Relaxed structures from a DFT study of Sb on Se's site in As2Se3 (C2/m)

They can include metastable forms and reference structures, such as a clean host or a free molecule. Learned potentials proposed many of the starting structures, and made any amorphous part.

A periodic cell (As40SbSe59, charge +2, atomic moments summing to 0.7 μB), relaxed in r2SCAN+rVV10:
100
Lattice="-13.6814 0 -0.0324 -6.0329 9.333 -9.487 -6.0329 -9.333 -9.487" pbc="T T T"
Se -13.952 0 -18.689
As -16.276 0.014 -17.746
Se -18.772 0.005 -16.323
Se -11.833 -1.868 -16.247
Se -11.819 1.863 -16.243
Se -15.495 -1.801 -15.87
Se -22.309 -0.013 -15.85
Se -15.501 1.832 -15.905
As -17.757 1.806 -14.954
As -17.745 -1.784 -14.939
As -10.808 -3.664 -14.791
As -10.836 -0.005 -14.834
As -10.803 3.662 -14.775
As -21.134 1.948 -13.752
As -14.254 -3.824 -13.734
As -21.067 -1.931 -13.683
As -14.192 3.788 -13.65
As -14.038 -0.001 -13.573
Se -9.585 -5.64 -12.761
Se -9.599 -1.895 -12.79
Se -9.629 1.884 -12.778
Se -9.597 5.637 -12.765
Se -16.375 -3.613 -12.579
Se -16.352 3.623 -12.566
Se -16.249 0.015 -12.547
Se -13.225 -5.628 -12.365
Se -13.058 -1.887 -12.315
Se -13.043 1.907 -12.291
Se -20.092 3.745 -12.299
Se -13.2 5.624 -12.323
Se -20.071 -3.759 -12.246
Se -20.132 -0.012 -12.209
As -8.782 -7.462 -10.851
As -15.476 -1.891 -10.823
As -15.49 1.875 -10.782
As -8.767 7.463 -10.844
As -15.549 -5.564 -10.724
As -8.728 -3.632 -10.744
As -8.414 -0.008 -10.679
As -8.72 3.632 -10.747
As -15.558 5.555 -10.724
Se -11.094 -7.452 -9.907
Sb -11.941 0.006 -9.893
Se -11.088 7.423 -9.885
Se -17.946 -5.575 -9.785
Se -11.205 -3.732 -9.817
Se -17.853 -1.872 -9.829
Se -17.855 1.84 -9.847
Se -11.195 3.743 -9.793
Se -17.949 5.575 -9.802
Se -14.716 -7.512 -9.231
Se -7.907 -5.51 -9.168
Se -14.678 -3.846 -9.179
Se -7.779 -1.858 -9.224
Se -7.764 1.851 -9.248
Se -7.886 5.518 -9.19
Se -14.724 7.519 -9.219
Se -14.694 3.85 -9.145
Se -14.403 0.01 -9.048
As -17.121 -7.481 -8.187
As -10.221 -5.617 -8.197
As -17.082 -3.74 -8.177
As -10.783 -1.91 -8.229
As -10.776 1.893 -8.225
As -17.081 3.762 -8.153
As -10.214 5.639 -8.202
As -17.127 7.471 -8.199
As -17.234 0.008 -8.134
Se -5.67 0.008 -6.882
Se -12.724 -5.722 -6.788
Se -12.689 5.724 -6.774
Se -5.741 -3.748 -6.71
Se -12.707 -2.08 -6.726
Se -12.672 2.081 -6.693
Se -5.766 3.749 -6.713
Se -16.257 5.615 -6.362
Se -16.234 -5.628 -6.305
Se -9.513 -3.813 -6.298
Se -16.228 -1.877 -6.317
Se -16.245 1.89 -6.324
Se -9.392 -0.009 -6.216
Se -9.463 3.823 -6.231
As -11.738 -3.889 -5.376
As -4.716 -1.986 -5.277
As -4.744 1.979 -5.292
As -11.704 3.895 -5.348
As -11.29 0.008 -4.834
As -8.175 -1.836 -4.295
As -8.179 1.827 -4.313
As -14.987 -3.704 -4.207
As -14.914 -0.001 -4.161
As -14.971 3.707 -4.181
Se -10.423 -1.895 -3.305
Se -10.423 1.88 -3.316
Se -3.467 0.005 -3.144
Se -7.154 -0.012 -2.927
Se -13.939 -1.874 -2.809
Se -13.93 1.875 -2.808
As -9.533 -0.006 -1.29
Se -11.916 0.013 -0.343

A periodic cell (As40SbSe59, charge -1), relaxed in r2SCAN+rVV10:
100
Lattice="-13.6814 0 -0.0324 -6.0329 9.333 -9.487 -6.0329 -9.333 -9.487" pbc="T T T"
Se -13.876 0 -18.7
As -16.212 0.004 -17.713
Se -18.671 0.002 -16.308
Se -11.842 1.864 -16.25
Se -11.842 -1.861 -16.249
Se -15.439 -1.835 -15.814
Se -22.281 0.001 -15.845
Se -15.44 1.838 -15.816
As -10.848 -3.739 -14.882
As -17.682 -1.843 -14.909
As -10.833 0.001 -14.874
As -17.682 1.847 -14.908
As -10.849 3.742 -14.884
As -14.177 -3.767 -13.707
As -20.91 -1.863 -13.689
As -20.908 1.862 -13.687
As -14.174 3.765 -13.702
As -14.065 0 -13.606
Se -9.513 -5.606 -12.706
Se -16.376 -3.713 -12.676
Se -9.473 -1.852 -12.701
Se -16.315 0 -12.687
Se -9.472 1.852 -12.7
Se -16.376 3.712 -12.675
Se -9.51 5.605 -12.706
Se -19.863 0 -12.405
Se -13.138 -5.602 -12.316
Se -19.948 -3.734 -12.283
Se -13.109 -1.903 -12.277
Se -13.107 1.904 -12.276
Se -19.946 3.733 -12.282
Se -13.137 5.601 -12.311
As -8.771 -0.001 -10.893
As -8.73 -7.454 -10.826
As -15.568 -5.603 -10.846
As -8.689 -3.694 -10.783
As -15.555 -1.876 -10.848
As -15.554 1.868 -10.844
As -8.688 3.69 -10.781
As -15.568 5.597 -10.845
As -8.73 7.447 -10.826
Sb -11.319 0.001 -9.972
Se -17.908 -5.609 -9.865
Se -17.905 -1.872 -9.883
Se -17.904 1.874 -9.882
Se -17.909 5.61 -9.864
Se -11.059 -7.449 -9.827
Se -11.065 -3.75 -9.816
Se -11.065 3.753 -9.815
Se -11.06 7.448 -9.826
Se -14.698 -7.468 -9.214
Se -7.836 -5.597 -9.186
Se -14.703 -3.749 -9.195
Se -7.872 -1.861 -9.215
Se -14.731 0.001 -9.163
Se -7.871 1.86 -9.215
Se -14.703 3.751 -9.193
Se -7.836 5.599 -9.185
Se -14.698 7.468 -9.213
As -10.278 -1.843 -8.269
As -10.281 1.846 -8.271
As -17.035 -7.459 -8.234
As -10.168 -5.587 -8.181
As -17.038 -3.724 -8.24
As -17.056 0.002 -8.239
As -17.039 3.73 -8.24
As -10.169 5.594 -8.182
As -17.034 7.465 -8.234
Se -12.636 -5.613 -6.78
Se -5.831 -3.732 -6.761
Se -12.633 -1.887 -6.803
Se -12.633 1.891 -6.805
Se -5.831 3.735 -6.758
Se -12.636 5.616 -6.781
Se -5.848 0.001 -6.742
Se -16.267 -5.592 -6.368
Se -16.275 -1.86 -6.375
Se -16.275 1.861 -6.373
Se -16.267 5.594 -6.366
Se -9.426 0.001 -6.343
Se -9.405 -3.789 -6.242
Se -9.406 3.79 -6.237
As -11.643 -3.761 -5.383
As -4.823 -1.868 -5.391
As -11.649 0.001 -5.441
As -4.823 1.869 -5.389
As -11.645 3.764 -5.383
As -14.93 -3.738 -4.169
As -8.114 -1.86 -4.183
As -14.929 -0.001 -4.167
As -8.116 1.86 -4.184
As -14.933 3.736 -4.17
Se -10.337 -1.865 -3.216
Se -3.48 -0.001 -3.196
Se -10.338 1.865 -3.213
Se -13.923 -1.867 -2.804
Se -7.102 0 -2.801
Se -13.923 1.865 -2.805
As -9.538 -0.003 -1.358
Se -11.878 0 -0.369

A periodic cell (As40SbSe59, charge +1), relaxed in r2SCAN+rVV10:
100
Lattice="-13.6814 0 -0.0324 -6.0329 9.333 -9.487 -6.0329 -9.333 -9.487" pbc="T T T"
Se -13.932 0.001 -18.673
As -16.239 0.006 -17.698
Se -18.745 0.002 -16.287
Se -11.825 -1.874 -16.221
Se -11.824 1.877 -16.224
Se -15.476 -1.818 -15.831
Se -22.302 -0.002 -15.835
Se -15.48 1.823 -15.832
As -17.727 -1.807 -14.902
As -17.729 1.811 -14.902
As -10.803 -3.677 -14.77
As -10.834 -0.001 -14.816
As -10.804 3.682 -14.776
As -14.294 -3.86 -13.811
As -21.13 -1.95 -13.759
As -21.129 1.947 -13.76
As -14.295 3.854 -13.802
As -14.035 0.001 -13.621
Se -9.64 -1.897 -12.79
Se -9.636 1.893 -12.78
Se -9.606 -5.654 -12.75
Se -9.603 5.651 -12.742
Se -16.398 -3.666 -12.611
Se -16.256 0 -12.589
Se -16.406 3.668 -12.614
Se -13.225 -5.642 -12.395
Se -13.23 5.64 -12.391
Se -20.096 -3.753 -12.306
Se -13.11 -1.92 -12.325
Se -13.113 1.936 -12.324
Se -20.096 3.745 -12.307
Se -20.149 -0.005 -12.243
As -15.411 -1.879 -10.897
As -15.406 1.875 -10.884
As -8.772 -7.465 -10.838
As -15.548 -5.554 -10.752
As -8.739 3.634 -10.752
As -15.562 5.547 -10.757
As -8.767 7.456 -10.835
As -8.727 -3.64 -10.747
As -8.424 -0.005 -10.702
Se -11.085 -7.435 -9.851
Sb -11.838 0.007 -9.928
Se -17.934 -5.568 -9.808
Se -11.193 -3.75 -9.799
Se -17.868 -1.857 -9.85
Se -17.87 1.852 -9.844
Se -11.192 3.754 -9.797
Se -17.941 5.567 -9.809
Se -11.084 7.432 -9.848
Se -14.72 -7.506 -9.215
Se -7.894 -5.503 -9.177
Se -14.671 -3.831 -9.195
Se -7.78 -1.856 -9.248
Se -14.365 0.008 -9.166
Se -7.787 1.846 -9.249
Se -14.674 3.83 -9.197
Se -7.895 5.505 -9.179
Se -14.725 7.502 -9.216
As -17.11 -7.463 -8.192
As -10.223 -5.598 -8.2
As -17.062 -3.705 -8.204
As -10.763 -1.865 -8.211
As -17.244 0.001 -8.22
As -10.755 1.867 -8.202
As -17.068 3.704 -8.201
As -10.222 5.608 -8.205
As -17.109 7.461 -8.19
Se -5.67 -0.004 -6.916
Se -12.694 -5.71 -6.754
Se -12.691 5.713 -6.756
Se -5.753 -3.737 -6.734
Se -12.692 -2.047 -6.724
Se -12.688 2.054 -6.715
Se -5.754 3.735 -6.734
Se -16.232 -5.613 -6.305
Se -16.225 -1.881 -6.324
Se -9.418 0.002 -6.253
Se -16.226 1.879 -6.328
Se -16.234 5.611 -6.311
Se -9.472 -3.8 -6.214
Se -9.466 3.804 -6.199
As -11.728 -3.856 -5.347
As -4.739 -1.961 -5.326
As -4.735 1.965 -5.323
As -11.729 3.863 -5.342
As -11.313 0.004 -4.878
As -8.182 -1.826 -4.291
As -8.182 1.823 -4.294
As -15.006 -3.705 -4.215
As -14.934 -0.005 -4.163
As -15.006 3.698 -4.216
Se -10.438 -1.871 -3.301
Se -10.437 1.872 -3.299
Se -3.485 -0.002 -3.125
Se -7.158 -0.002 -2.895
Se -13.946 -1.874 -2.815
Se -13.948 1.871 -2.818
As -9.529 -0.003 -1.289
Se -11.909 0.002 -0.324

A periodic cell (As40SbSe59, charge +3), relaxed in r2SCAN+rVV10:
100
Lattice="-13.6814 0 -0.0324 -6.0329 9.333 -9.487 -6.0329 -9.333 -9.487" pbc="T T T"
Se -13.842 0.003 -18.688
As -16.236 0.009 -17.662
Se -11.873 -1.869 -16.289
Se -18.616 0.002 -16.278
Se -11.873 1.87 -16.291
Se -15.429 -1.926 -15.862
Se -22.303 -0.002 -15.859
Se -15.429 1.931 -15.862
As -10.912 -3.731 -14.909
As -17.641 -1.864 -14.859
As -10.885 0.001 -14.933
As -17.645 1.87 -14.867
As -10.916 3.729 -14.912
As -20.899 -1.911 -13.801
As -20.892 1.909 -13.805
As -14.063 0 -13.59
As -14.013 -3.744 -13.528
As -14.008 3.74 -13.526
Se -9.485 -1.913 -12.757
Se -16.326 0.001 -12.781
Se -9.479 1.911 -12.767
Se -16.288 -3.75 -12.735
Se -19.789 -0.003 -12.675
Se -16.284 3.748 -12.733
Se -9.492 -5.511 -12.564
Se -9.487 5.509 -12.557
Se -19.9 -3.696 -12.328
Se -19.893 3.697 -12.331
Se -13.095 -5.617 -12.164
Se -13.085 -1.837 -12.171
Se -13.082 1.833 -12.171
Se -13.091 5.612 -12.16
Sb -9.777 0.005 -11.043
As -8.69 -7.518 -10.793
As -15.553 -5.609 -10.81
As -8.705 -3.853 -10.755
As -15.56 -1.87 -10.794
As -15.561 1.867 -10.792
As -15.553 5.603 -10.81
As -8.689 7.516 -10.793
As -8.7 3.856 -10.747
As -7.301 0.005 -9.999
Se -11.093 -7.492 -9.797
Se -17.909 -5.564 -9.826
Se -11.027 -3.677 -9.817
Se -17.907 -1.841 -9.8
Se -17.907 1.835 -9.804
Se -11.025 3.679 -9.817
Se -17.909 5.559 -9.829
Se -11.088 7.497 -9.798
Se -14.696 -7.442 -9.175
Se -14.699 -3.678 -9.185
Se -14.686 -0.002 -9.198
Se -14.7 3.674 -9.182
Se -14.697 7.439 -9.173
Se -7.876 -5.631 -9.144
Se -7.872 5.633 -9.141
Se -7.775 -2.04 -8.723
Se -7.776 2.045 -8.712
As -17.036 -7.449 -8.221
As -10.262 -5.691 -8.21
As -17.047 -3.727 -8.212
As -17.029 0.001 -8.165
As -17.047 3.731 -8.211
As -10.259 5.71 -8.201
As -17.04 7.452 -8.222
As -10.178 -1.968 -8.029
As -10.183 1.984 -8.034
Se -12.692 -5.605 -6.774
Se -12.69 5.61 -6.765
Se -5.836 -3.742 -6.748
Se -12.749 -1.85 -6.655
Se -5.826 0 -6.681
Se -12.747 1.854 -6.653
Se -5.834 3.743 -6.743
Se -9.556 -3.635 -6.357
Se -9.555 3.639 -6.352
Se -16.295 -5.585 -6.324
Se -16.271 -1.877 -6.26
Se -16.268 1.875 -6.256
Se -16.294 5.584 -6.326
Se -9.468 -0.004 -6.118
As -11.81 -3.743 -5.354
As -4.83 -1.882 -5.347
As -4.827 1.881 -5.344
As -11.808 3.748 -5.343
As -11.719 0.002 -5.242
As -14.953 -0.002 -4.15
As -14.909 -3.747 -4.126
As -8.097 -1.845 -4.094
As -8.101 1.839 -4.096
As -14.914 3.746 -4.13
Se -10.324 -1.884 -3.119
Se -3.495 -0.003 -3.137
Se -10.327 1.875 -3.121
Se -13.947 -1.874 -2.74
Se -7.086 -0.002 -2.749
Se -13.952 1.872 -2.741
As -9.544 -0.007 -1.297
Se -11.875 -0.001 -0.34

A periodic cell (As20SbSe29, charge +1), relaxed in r2SCAN+rVV10:
50
Lattice="-0.8078 0 9.4708 6.8407 -9.333 0.0162 6.8407 9.333 0.0162" pbc="T T T"
Se 4.927 -5.639 0.274
Se 4.971 -1.94 0.346
Se 11.81 0.098 0.316
Se 5.166 1.827 0.333
Se 5.009 5.648 0.368
As 9.457 0.038 1.227
As 9.437 3.657 1.231
As 2.724 -2.025 1.334
As 9.586 -3.615 1.413
As 2.866 1.759 1.609
Se 7.252 -7.471 2.747
Se 6.993 0 2.718
Se 6.964 3.754 2.748
Se 7.029 -3.725 2.773
Se 7.004 7.501 2.808
Se 3.347 -3.688 3.062
Se 10.218 -1.875 3.074
Se 10.194 1.889 3.094
Se 3.498 -0.08 3.322
Se 3.455 3.891 3.439
As 7.966 -1.833 4.076
As 7.996 1.874 4.079
As 7.943 5.586 4.093
As 8.055 -5.497 4.188
As 1.22 -0.047 4.152
As 4.843 -5.54 5.4
As 11.734 -0.034 5.435
As 5.032 1.845 5.401
As 4.915 -1.849 5.473
As 4.83 5.558 5.482
Se 9.469 -0.018 6.162
Se 9.431 3.775 6.163
Se 2.639 -1.816 6.312
Se 2.794 1.851 6.305
Se 9.436 -3.723 6.4
Se 5.807 -7.453 6.716
Se 5.995 -0.027 6.717
Se 5.792 -3.743 6.85
Se 5.899 3.753 6.805
Se 5.805 7.456 6.85
As 3.305 -3.699 8.132
As 10.161 -1.953 8.149
As 3.332 0.089 8.147
As 10.164 1.844 8.164
As 3.407 3.564 8.266
Sb 0.761 0.538 9.024
Se 7.826 -6.075 9.097
Se 7.79 1.856 9.062
Se 7.807 5.676 9.142
Se 7.832 -1.941 9.168

A periodic cell (As20SbSe29, charge +1), relaxed in r2SCAN+rVV10:
50
Lattice="-0.8078 0 9.4708 6.8407 -9.333 0.0162 6.8407 9.333 0.0162" pbc="T T T"
Se 5.118 -5.714 0.294
Se 4.932 5.669 0.314
Se 11.852 -0.011 0.41
Se 5.173 2.178 0.591
Se 5.174 -2.236 0.74
As 2.788 -1.883 0.981
As 9.417 -3.612 1.217
As 2.744 2.18 1.164
As 9.503 0.024 1.355
As 9.529 3.645 1.371
Se 6.962 -3.791 2.833
Se 7.032 0.038 2.778
Se 7.154 3.823 2.768
Se 7.042 -7.487 2.896
Se 7.118 7.503 2.892
Se 3.363 3.711 2.989
Se 10.18 -1.959 3.187
Se 10.283 1.843 3.294
Se 3.554 -0.019 3.422
Se 3.522 -3.69 3.51
As 7.955 -1.904 4.088
As 8.051 1.852 4.143
As 8.04 -5.667 4.214
As 1.21 0.039 4.245
As 8.009 5.633 4.226
As 4.558 1.709 4.915
As 4.632 -5.315 5.216
As 4.735 -1.79 5.363
As 11.785 0.04 5.533
As 5.06 5.645 5.528
Se 9.484 -0.021 6.248
Se 2.549 1.971 6.161
Se 9.563 -3.726 6.285
Se 2.512 -1.882 6.408
Se 5.769 0.18 6.44
Se 9.412 3.779 6.461
Se 5.777 -3.683 6.723
Se 5.761 -7.514 6.933
Se 5.819 3.835 6.871
Se 5.822 7.542 6.974
As 3.486 3.878 7.969
As 3.51 -3.899 8.208
As 10.212 -1.765 8.217
As 10.344 1.847 8.158
Sb 2.098 -0.089 8.318
As 4.749 -0.021 8.925
Se 7.837 -5.581 9.069
Se 7.801 -1.723 9.144
Se 7.93 5.553 9.216
Se 7.814 1.941 9.323

A periodic cell (As20SbSe29, charge +3), relaxed in r2SCAN+rVV10:
50
Lattice="-0.8078 0 9.4708 6.8407 -9.333 0.0162 6.8407 9.333 0.0162" pbc="T T T"
Se 5.225 -2.113 0.282
Sb 0.901 -0.335 0.295
Se 11.886 0.048 0.315
Se 5.191 1.872 0.276
Se 5.105 5.651 0.342
Se 5.045 -5.705 0.351
As 9.543 3.569 1.23
As 9.59 -3.677 1.309
As 2.952 -2.192 1.262
As 9.335 -0.063 1.419
As 2.319 1.828 1.355
Se 7.096 -0.1 2.588
Se 7.09 7.871 2.606
Se 7.274 -7.328 2.932
Se 7.171 -3.822 2.85
Se 7.109 3.671 2.915
Se 3.578 -3.759 3.125
Se 10.254 1.757 3.141
Se 10.24 -1.861 3.22
Se 3.578 -0.009 3.473
Se 3.604 3.74 3.503
As 8.02 -1.904 4.131
As 8.054 1.794 4.123
As 1.298 -0.002 4.218
As 8.199 -5.46 4.389
As 8.332 5.285 4.394
As 4.626 2.067 5.193
As 4.895 -5.607 5.32
As 4.627 -1.716 5.292
As 11.621 -0.011 5.403
As 4.78 5.618 5.368
Se 9.3 3.695 6.004
Se 2.514 -1.976 6.307
Se 9.397 -3.688 6.353
Se 9.417 0.007 6.351
Se 2.603 1.866 6.448
Se 5.775 -7.449 6.706
Se 5.747 -3.843 6.722
Se 5.746 3.831 6.709
Se 5.768 7.539 6.805
Se 5.588 -0.082 6.896
As 3.541 -3.758 8.105
As 10.23 -1.958 8.104
As 3.595 0.17 8.194
As 10.254 1.762 8.239
As 3.473 3.673 8.29
Se 7.858 1.796 9.131
Se 7.832 -2.049 9.22
Se 7.931 5.588 9.222
Se 7.816 -5.726 9.268

A periodic cell (As20SbSe29, charge +3), relaxed in r2SCAN+rVV10:
50
Lattice="-0.8078 0 9.4708 6.8407 -9.333 0.0162 6.8407 9.333 0.0162" pbc="T T T"
Se 11.772 -0.002 0.296
Se 5.016 1.955 0.343
Se 5.019 5.682 0.257
Se 4.876 -5.626 0.376
Se 5.125 -1.903 0.471
As 9.529 -3.601 1.329
As 9.428 0.013 1.308
As 2.828 2.049 1.333
As 9.418 3.623 1.345
As 3.092 -1.788 1.678
Se 7.077 -3.731 2.743
Se 6.988 0.008 2.703
Se 6.864 3.792 2.71
Se 7.012 -7.454 2.788
Se 6.96 7.533 2.794
Se 10.085 2.017 3.127
Se 3.323 -3.68 3.221
Se 10.263 -1.769 3.156
Se 3.431 3.642 3.239
Se 3.494 0.018 3.318
As 7.94 -5.586 4.111
As 8.049 -1.822 4.108
As 1.13 0.037 4.13
As 7.825 1.916 4.053
As 7.813 5.64 4.081
As 4.63 5.332 5.265
As 4.976 -5.503 5.546
As 5.147 -1.853 5.497
As 11.756 0.181 5.484
As 4.906 1.713 5.529
Se 9.37 -3.763 6.226
Se 2.788 -1.899 6.206
Se 9.464 0.09 6.213
Se 2.564 1.763 6.327
Se 9.528 3.839 6.318
Se 5.76 3.676 6.74
Se 5.908 7.627 6.684
Se 5.834 -7.384 6.947
Se 5.959 -3.718 6.922
Se 5.885 -0.039 6.941
As 3.003 -0.148 7.911
As 10.073 1.958 8.133
As 10.187 -1.795 8.152
As 3.332 -3.677 8.271
As 3.398 3.744 8.259
Sb 0.449 -0.939 8.907
Se 7.749 5.781 8.909
Se 7.757 1.915 9.139
Se 7.835 -1.866 9.169
Se 7.887 -5.604 9.271

A periodic cell (As40SbSe59, charge +3), relaxed in r2SCAN+rVV10:
100
Lattice="-13.6814 0 -0.0324 -6.0329 9.333 -9.487 -6.0329 -9.333 -9.487" pbc="T T T"
Se -13.897 -0.017 -18.723
As -16.251 -0.053 -17.743
Se -11.874 -1.88 -16.319
Se -18.692 0.014 -16.261
Se -11.867 1.851 -16.294
Se -15.449 -1.881 -15.884
Se -22.313 -0.036 -15.874
Se -15.501 1.978 -15.914
As -10.913 -3.74 -14.937
As -17.676 -1.856 -14.907
As -10.88 -0.013 -14.937
As -17.727 1.876 -14.881
As -10.898 3.715 -14.887
As -14.122 -3.895 -13.617
As -20.727 -1.877 -13.637
As -14.078 0.105 -13.605
As -20.947 1.788 -13.614
As -13.987 3.757 -13.46
Se -9.349 -1.877 -12.763
Se -16.271 -3.75 -12.731
Se -16.297 0.001 -12.733
Se -9.535 1.782 -12.676
Se -16.263 3.722 -12.656
Se -9.563 5.579 -12.695
Se -9.459 -5.539 -12.65
Se -12.904 -1.75 -12.443
Se -20.007 3.684 -12.269
Se -13.076 -5.643 -12.216
Se -19.849 -3.762 -12.237
Se -19.923 -0.031 -12.227
Se -13.042 1.849 -12.151
Se -13.044 5.595 -12.088
As -8.983 -0.145 -10.988
As -8.723 -7.496 -10.853
As -8.694 7.454 -10.875
As -8.737 -3.75 -10.833
As -15.604 1.873 -10.77
As -8.686 3.715 -10.825
As -15.561 5.6 -10.758
As -15.552 -5.648 -10.739
As -15.569 -1.877 -10.729
Se -11.148 -3.601 -10.092
Sb -11.598 -0.983 -10.098
Se -11.092 -7.493 -9.854
Se -17.911 5.576 -9.854
Se -17.897 -5.596 -9.799
Se -17.86 -1.901 -9.847
Se -17.926 1.833 -9.837
Se -11.078 3.685 -9.814
Se -11.113 7.461 -9.811
Se -14.698 -7.46 -9.152
Se -7.927 -5.604 -9.169
Se -14.684 -3.718 -9.16
Se -7.88 1.908 -9.207
Se -7.861 5.604 -9.249
Se -7.765 -1.854 -9.102
Se -14.72 -0.033 -9.141
Se -14.714 3.681 -9.135
Se -14.703 7.456 -9.146
As -10.22 5.68 -8.252
As -17.059 -7.513 -8.191
As -10.224 -5.756 -8.206
As -17.044 -3.773 -8.158
As -17.094 0.035 -8.156
As -10.106 2.024 -8.242
As -17.063 3.754 -8.207
As -17.061 7.454 -8.206
As -9.789 -1.812 -7.852
Se -5.807 -3.732 -6.768
Se -5.867 3.733 -6.784
Se -12.654 5.578 -6.781
Se -12.734 -5.586 -6.712
Se -12.71 -1.847 -6.653
Se -5.83 0.014 -6.741
Se -12.712 1.837 -6.655
Se -9.457 3.589 -6.414
Se -16.305 5.571 -6.386
Se -16.288 -5.625 -6.305
Se -9.456 -3.703 -6.34
Se -16.278 -1.857 -6.282
Se -16.309 1.859 -6.349
Se -9.357 -0.032 -6.196
As -11.751 -3.723 -5.367
As -4.869 1.88 -5.387
As -11.692 3.719 -5.393
As -4.824 -1.88 -5.341
As -11.677 0.005 -5.309
As -15.006 -3.768 -4.196
As -14.96 0.005 -4.164
As -14.855 3.742 -4.108
As -8.018 -1.896 -4.007
As -8.032 1.799 -4.025
Se -3.506 0.028 -3.188
Se -10.285 1.851 -3.156
Se -10.274 -1.902 -3.105
Se -14.002 -1.883 -2.773
Se -7.041 -0.038 -2.658
Se -13.934 1.861 -2.737
As -9.541 -0.035 -1.289
Se -11.883 -0.005 -0.349

A periodic cell (As20SbSe29, charge +3), relaxed in r2SCAN+rVV10:
50
Lattice="-0.8078 0 9.4708 6.8407 -9.333 0.0162 6.8407 9.333 0.0162" pbc="T T T"
Se 5.127 -5.655 0.325
Se 5.328 -1.955 0.339
Se 5.224 1.84 0.262
Se 5.029 5.585 0.327
Se 11.847 0.008 0.4
Sb 0.729 -0.602 0.55
As 3.064 -2.198 1.16
As 9.538 3.6 1.154
As 9.491 -3.674 1.321
As 9.398 -0.026 1.444
As 2.087 1.737 1.448
Se 7 3.728 2.415
Se 7.049 -0.008 2.616
Se 7.123 -3.722 2.835
Se 7.142 -7.304 2.975
Se 6.906 7.624 2.951
Se 3.378 -3.709 3.059
Se 10.214 -1.789 3.207
Se 10.142 1.901 3.207
Se 3.524 3.772 3.448
Se 3.611 -0.003 3.47
As 7.875 5.61 3.822
As 7.868 1.96 3.935
As 8.01 -1.849 4.158
As 8.105 -5.457 4.319
As 1.662 -0.055 4.818
As 4.619 2.111 5.133
As 4.743 -1.74 5.211
As 4.728 5.634 5.355
As 5.06 -5.65 5.458
As 11.796 0.028 5.472
Se 2.534 -2.002 6.146
Se 9.361 -3.616 6.323
Se 9.515 0.053 6.326
Se 2.536 1.854 6.342
Se 9.619 3.719 6.32
Se 5.873 -3.769 6.749
Se 5.698 3.829 6.658
Se 5.618 -0.068 6.814
Se 5.816 7.518 6.839
Se 5.936 -7.521 6.855
As 3.685 -3.939 8.142
As 10.211 -1.895 8.106
As 10.186 1.848 8.059
As 3.666 0.091 8.237
As 3.455 3.668 8.396
Se 7.864 1.85 9.034
Se 8.024 5.578 9.101
Se 7.827 -1.936 9.234
Se 7.81 -5.711 9.315

A periodic cell (As40SbSe59, charge +3), relaxed in r2SCAN+rVV10:
100
Lattice="-13.6814 0 -0.0324 -6.0329 9.333 -9.487 -6.0329 -9.333 -9.487" pbc="T T T"
Se -13.875 -0.07 -18.671
As -16.243 0.004 -17.71
Se -18.694 0.069 -16.324
Se -11.765 1.83 -16.258
Se -11.828 -1.866 -16.189
Se -15.449 1.905 -15.88
Se -15.481 -1.816 -15.848
Se -22.26 -0.025 -15.787
As -17.702 1.943 -14.985
As -17.727 -1.752 -14.904
As -10.828 -3.685 -14.809
As -10.807 -0.022 -14.813
As -10.798 3.629 -14.798
As -21.15 2.095 -13.862
As -14.24 -3.838 -13.762
As -21.016 -1.885 -13.732
As -14.07 0.067 -13.574
As -14.01 3.784 -13.514
Se -9.56 5.642 -12.861
Se -9.531 -1.968 -12.774
Se -9.437 -5.641 -12.656
Se -9.543 1.861 -12.674
Se -16.288 3.765 -12.671
Se -16.352 -3.627 -12.597
Se -16.325 0.071 -12.626
Se -20.025 3.854 -12.427
Se -13.17 -5.565 -12.325
Se -19.934 -3.799 -12.35
Se -13.129 -1.76 -12.234
Se -20.135 -0.09 -12.163
Se -13.051 1.903 -12.203
Se -13.073 5.649 -12.171
As -8.605 -3.87 -10.99
As -15.474 -1.821 -10.895
As -15.629 1.962 -10.851
As -8.631 -7.534 -10.844
As -15.447 -5.527 -10.761
As -8.466 0.075 -10.798
As -8.718 7.492 -10.79
As -15.55 5.58 -10.659
As -8.745 3.617 -10.65
Se -11.013 -7.481 -9.928
Se -10.939 -3.746 -9.895
Se -17.941 1.899 -9.907
Se -17.871 -5.58 -9.791
Se -17.922 -1.914 -9.794
Se -11.142 3.625 -9.752
Se -17.925 5.653 -9.815
Se -11.05 7.456 -9.821
Se -7.746 1.875 -9.277
Se -14.641 -7.473 -9.236
Se -7.774 -5.635 -9.233
Se -14.633 -3.722 -9.224
Se -7.628 -1.907 -9.222
Sb -12.144 -0.464 -9.164
Se -14.67 0.134 -9.097
Se -14.741 3.815 -9.14
Se -7.875 5.553 -9.122
Se -14.695 7.51 -9.13
As -10.126 -5.718 -8.342
As -17.048 -3.67 -8.256
As -9.833 -2.135 -8.318
As -17.052 -7.47 -8.222
As -17.151 3.736 -8.183
As -17.06 7.463 -8.151
As -17.33 0.004 -8.079
As -10.761 1.767 -8.086
As -10.176 5.637 -8.128
Se -12.654 -5.607 -6.977
Se -5.837 0.084 -6.907
Se -12.711 -1.709 -6.755
Se -5.863 3.803 -6.808
Se -12.662 5.726 -6.713
Se -5.689 -3.819 -6.627
Se -12.632 2.114 -6.619
Se -9.41 -3.687 -6.482
Se -16.241 -1.797 -6.352
Se -16.274 5.586 -6.37
Se -16.386 1.904 -6.344
Se -16.155 -5.646 -6.217
Se -9.402 3.827 -6.164
Se -9.265 0.046 -6.144
As -11.741 -3.694 -5.688
As -4.982 1.904 -5.475
As -11.653 3.931 -5.283
As -4.601 -2.107 -5.109
As -11.185 -0.034 -4.78
As -14.887 -3.627 -4.256
As -7.999 -1.842 -4.16
As -14.872 0.006 -4.171
As -8.074 1.802 -4.239
As -14.846 3.665 -4.187
Se -10.309 -1.893 -3.291
Se -3.425 0.019 -3.164
Se -10.301 1.881 -3.233
Se -13.892 -1.833 -2.813
Se -7.062 -0.012 -2.81
Se -13.85 1.843 -2.781
As -9.482 0.013 -1.255
Se -11.849 0.059 -0.328
